Relaxed structures: VInF3

In VInF3, every In atom was replaced by Ga or Tl. Each began in the structure of VInF3, and the atoms and the lattice relaxed within its symmetry.

VInF3 (Pm-3m), spin-polarized, relaxed in AM05 (Quantum ESPRESSO):
{"group": "Pm-3m", "cell": {"a": 4.157}, "sites": [["F", "3c", 0, 0.5, 0.5], ["In", "1a", 0, 0, 0], ["V", "1b", 0.5, 0.5, 0.5]]}

VInF3 (Pm-3m), spin-polarized, relaxed in TPSSh (VASP):
{"group": "Pm-3m", "cell": {"a": 4.178}, "sites": [["F", "3c", 0, 0.5, 0.5], ["In", "1a", 0, 0, 0], ["V", "1b", 0.5, 0.5, 0.5]]}

VGaF3 (Pm-3m), spin-polarized, unstable to distortion according to a learned potential, relaxed in AM05 (Quantum ESPRESSO):
{"group": "Pm-3m", "cell": {"a": 4.09}, "sites": [["F", "3c", 0, 0.5, 0.5], ["Ga", "1a", 0, 0, 0], ["V", "1b", 0.5, 0.5, 0.5]]}

VGaF3 (Pm-3m), spin-polarized, unstable to distortion according to a learned potential, relaxed in TPSSh (VASP):
{"group": "Pm-3m", "cell": {"a": 4.121}, "sites": [["F", "3c", 0, 0.5, 0.5], ["Ga", "1a", 0, 0, 0], ["V", "1b", 0.5, 0.5, 0.5]]}

VTlF3 (Pm-3m), spin-polarized, relaxed in PBEsol (our DFT code):
{"group": "Pm-3m", "cell": {"a": 4.143}, "sites": [["F", "3c", 0, 0.5, 0.5], ["Tl", "1a", 0, 0, 0], ["V", "1b", 0.5, 0.5, 0.5]]}

VTlF3 (Pm-3m), spin-polarized, relaxed in r2SCAN (our DFT code):
{"group": "Pm-3m", "cell": {"a": 4.179}, "sites": [["F", "3c", 0, 0.5, 0.5], ["Tl", "1a", 0, 0, 0], ["V", "1b", 0.5, 0.5, 0.5]]}

VTlF3 (Pm-3m), spin-polarized, relaxed in AM05 (Quantum ESPRESSO):
{"group": "Pm-3m", "cell": {"a": 4.168}, "sites": [["F", "3c", 0, 0.5, 0.5], ["Tl", "1a", 0, 0, 0], ["V", "1b", 0.5, 0.5, 0.5]]}

VTlF3 (Pm-3m), spin-polarized, relaxed in TPSSh (VASP):
{"group": "Pm-3m", "cell": {"a": 4.191}, "sites": [["F", "3c", 0, 0.5, 0.5], ["Tl", "1a", 0, 0, 0], ["V", "1b", 0.5, 0.5, 0.5]]}

VTlF3 (Pm-3m), spin-polarized, relaxed in PBEsol+U (SIESTA):
{"group": "Pm-3m", "cell": {"a": 4.178}, "sites": [["F", "3c", 0, 0.5, 0.5], ["Tl", "1a", 0, 0, 0], ["V", "1b", 0.5, 0.5, 0.5]]}
